Relaxed structures: GaS

Sheets with different numbers of (0001) layers were taken from layered GaS, stacked as in the bulk. Each sheet stands free in vacuum, and its atoms and in-plane lattice relaxed.

GaS (P63/mmc), relaxed in LDA (VASP):
{"group": "P6_3/mmc", "cell": {"a": 3.537, "c": 15.236}, "sites": [["Ga", "4f", "1/3", "2/3", 0.1709], ["S", "4f", "1/3", "2/3", 0.6]]}

A sheet of GaS (P63/mmc), 1 layer, relaxed in PBE+D3(BJ) (ABINIT):
4
Lattice="3.5893 0 0 -1.7946 3.1084 0 0 0 17.6563" pbc="T T F"
S 1.795 1.036 6.5
Ga 0 2.072 7.6
Ga 0 2.072 10.057
S 1.795 1.036 11.156

A sheet of GaS (P63/mmc), 1 layer, relaxed in LDA (VASP):
4
Lattice="3.5315 0 0 -1.7658 3.0584 0 0 0 17.6563" pbc="T T F"
S 1.766 1.019 6.542
Ga 0 2.039 7.624
Ga 0 2.039 10.032
S 1.766 1.019 11.114

A sheet of GaS (P63/mmc), 2 layers, relaxed in PBE+D3(BJ) (ABINIT):
8
Lattice="3.5924 0 0 -1.7962 3.1111 0 0 0 25.3831" pbc="T T F"
S 1.796 1.037 6.505
Ga 0 2.074 7.598
Ga 0 2.074 10.048
S 1.796 1.037 11.137
S 0 2.074 14.246
Ga 1.796 1.037 15.335
Ga 1.796 1.037 17.785
S 0 2.074 18.878

A sheet of GaS (P63/mmc), 2 layers, relaxed in LDA (VASP):
8
Lattice="3.534 0 0 -1.767 3.0605 0 0 0 25.3831" pbc="T T F"
S 1.767 1.02 6.587
Ga 0 2.04 7.668
Ga 0 2.04 10.078
S 1.767 1.02 11.16
S 0 2.04 14.223
Ga 1.767 1.02 15.305
Ga 1.767 1.02 17.715
S 0 2.04 18.797

A sheet of GaS (P63/mmc), 3 layers, relaxed in PBE+D3(BJ) (ABINIT):
12
Lattice="3.5928 0 0 -1.7964 3.1114 0 0 0 33.1098" pbc="T T F"
S 1.796 1.037 6.571
Ga 0 2.074 7.663
Ga 0 2.074 10.112
S 1.796 1.037 11.2
S 0 2.074 14.243
Ga 1.796 1.037 15.331
Ga 1.796 1.037 17.779
S 0 2.074 18.866
S 1.796 1.037 21.91
Ga 0 2.074 22.998
Ga 0 2.074 25.447
S 1.796 1.037 26.539

A sheet of GaS (P63/mmc), 3 layers, relaxed in LDA (VASP):
12
Lattice="3.535 0 0 -1.7675 3.0614 0 0 0 33.1098" pbc="T T F"
S 1.768 1.02 6.636
Ga 0 2.041 7.716
Ga 0 2.041 10.126
S 1.768 1.02 11.208
S 0 2.041 14.268
Ga 1.768 1.02 15.35
Ga 1.768 1.02 17.76
S 0 2.041 18.842
S 1.768 1.02 21.902
Ga 0 2.041 22.984
Ga 0 2.041 25.394
S 1.768 1.02 26.474
